Crystal record: HfPt4Se5Te5 (P3m1)

This crystal was derived from TiPt4Se5Te5 (P3m1; itself made from PtSe2 by substitution) by replacing Ti by Hf.

rev-vdW-DF2: plane-wave DFT (VASP), gave the structure
LAK: meta-GGA DFT (VASP), at the rev-vdW-DF2 geometry

Computing times, on virtual CPUs of a shared server
Method | k-points | One run
rev-vdW-DF2 (VASP) | 9×9×1 | 3.6 min on 8 CPUs
LAK (VASP) | 9×9×1 | 31 min on 2 CPUs
HSE06 (VASP) | 5×5×1 | 9.8 min on 12 CPUs
One run is the wall time to compute the 15-atom cell from scratch, at fixed geometry with those k-points, plus any analysis of its bands, orbitals and charges, which differs between methods.

The density of states is a broadened average over interpolated bands, and can be 20% or more from the value at the Fermi level itself.

Formation energy (eV/atom): rev-vdW-DF2 gives −0.490
Volume per atom (Å³): rev-vdW-DF2 gives 23.96
Density of states within 0.4 eV of E_F (states/eV per atom): rev-vdW-DF2 gives 0.31, LAK gives 0.23

It has no band gap in rev-vdW-DF2, and the states at the Fermi level are mainly Pt d, Se p and Te p.

Trigonal, P3m1 (No. 156), with a = 3.914 Å, c = 27.093 Å
Hf 1a (0, 0, 0.8084)
Se 1c (2/3, 1/3, 0.1518), 1c (2/3, 1/3, 0.5326), 1b (1/3, 2/3, 0.4498), 1c (2/3, 1/3, 0.9648), 1b (1/3, 2/3, 0.8621)
Te 1b (1/3, 2/3, 0.0630), 1c (2/3, 1/3, 0.3508), 1b (1/3, 2/3, 0.2512), 1c (2/3, 1/3, 0.7410), 1b (1/3, 2/3, 0.6313)
Pt 1a (0, 0, 0.0119), 1a (0, 0, 0.1990), 1a (0, 0, 0.4025), 1a (0, 0, 0.5797)